Crystal record: NaBiF4 (R-3m)

The starting structure is that of CaF2 (Fm-3m), with Ca replaced by equal parts of Na and Bi in one ordered arrangement.

We optimised the atoms and lattice with plane-wave PBE in VASP, keeping the symmetry. We then ran the hybrid PBE0@PBE (GPAW) on the result. For comparison we relaxed it with the machine-learned potential SevenNet-0.

Spin-orbit coupling is left out of the properties listed below, though the crystal holds Bi.

Property | PBE | PBE0@PBE | SevenNet-0
Band gap (eV) | 4.47 | 6.74 | n/a
Formation energy (eV/atom) | −2.529 | n/a | −2.517
Volume per atom (Å³) | 15.69 | n/a | 15.59
Mean static permittivity | 20.3 | n/a | n/a
Bulk modulus (GPa) | 45 | n/a | 46
Mean electronic permittivity | 2.70 | n/a | n/a
Shear modulus (GPa) | 23 | n/a | 23
Highest TO phonon at Γ (cm⁻¹) | 414 | n/a | 406

In PBE the gap is direct; the valence edge is mainly F p; the conduction edge is mainly Bi p.

At 0 K, PBE finds no imaginary vibration at the zone centre, though SevenNet-0 finds a vibration that is very soft or unstable.

Trigonal, R-3m (No. 166, hexagonal axes), with a = 4.119 Å, c = 19.217 Å
F 6c (0, 0, 0.1368), 6c (0, 0, 0.3830)
Na 3a (0, 0, 0)
Bi 3b (0, 0, 1/2)

Na has 8 F at 2.56 to 2.63 Å; Bi has 8 F at 2.25 to 2.45 Å.

Computing times, on virtual CPUs of a shared server
Method | k-points | One run
PBE (VASP) | 7×7×7 | not given
PBE0@PBE (GPAW) | 4×4×4 | 6 min on 2 CPUs
SevenNet-0 | n/a | under 1 s on 1 CPU
One run is the wall time to compute the 6-atom cell from scratch, at fixed geometry with those k-points, plus any analysis of its bands, orbitals and charges, which differs between methods.